Monoclinic HgPb2I2Cl2 from first principles

This crystal was derived from HgPb2Br4 (C2/m) by replacing Br by Cl, then replacing 50% of the Cl by I in an ordered pattern.

Method
Our DFT code relaxed the cell in r2SCAN, with our DFT code's soft PAW datasets, plane waves to 500 eV, Gaussian smearing of 0.02 eV. That geometry also served for the hybrid HSE06 (VASP). A copy was also relaxed with PBEsol (our DFT code).

Computing times, on virtual CPUs of a shared AMD EPYC server
Method | k-points | One run
r2SCAN (our DFT code) | 6×4×6 | 2.1 min on 1 CPU
PBEsol (our DFT code) | 6×4×6 | 72 s on 1 CPU
r2SCAN+rVV10+SOC (our DFT code) | 6×4×6 | 2.1 min on 2 CPUs
HISS (our DFT code) | 4×2×4 | 75 s on 2 CPUs
HSE06 (VASP) | 3×2×3 | not given
One run is the wall time to compute the 7-atom cell from scratch, at fixed geometry with those k-points, plus any analysis of its bands, orbitals and charges, which differs between methods. Semilocal runs correct the energies, forces and stresses of HISS (our DFT code) for a coarse k-mesh, and a single run's time leaves them out.

Spin-orbit coupling is left out of the properties listed below, though the crystal holds Hg, I and Pb. The formation energy's elemental references include the I2 molecule.

Structure
The crystal is monoclinic (Cm). Its primitive cell in extended XYZ format, in Å:
7
Lattice="0 4.5172 0 -3.2952 0 7.4138 8.3218 -2.2586 -0.1405" pbc="T T T"
I -0.234 0 5.632
I 4.26 0 4.579
Cl 4.777 2.259 1.158
Cl 1.413 2.259 2.778
Hg -0.171 0 0.45
Pb 3.03 0 1.685
Pb 2.005 2.259 5.539

Properties
Property | Method and value
Band gap (eV) | r2SCAN gives 2.02, HSE06 gives 2.27, PBEsol gives 1.35
Formation energy (eV/atom) | r2SCAN gives −0.929, PBEsol gives −0.797
Volume per atom (Å³) | r2SCAN gives 39.51, PBEsol gives 36.95
Bulk modulus (GPa) | PBEsol gives 12

In r2SCAN the gap is direct; the valence edge is mainly Hg s and I p; the conduction edge is mainly Pb p. The hybrid HSE06 in our DFT code has no result, as its relaxation didn't settle in 14 steps. The machine-learned potential MACE-MPA-0 has no result, as it relaxes the crystal to another structure.

Stability
At 0 K, r2SCAN finds a vibration that is very soft or unstable, though the hybrid HISS in our DFT code finds no imaginary vibration at the zone centre.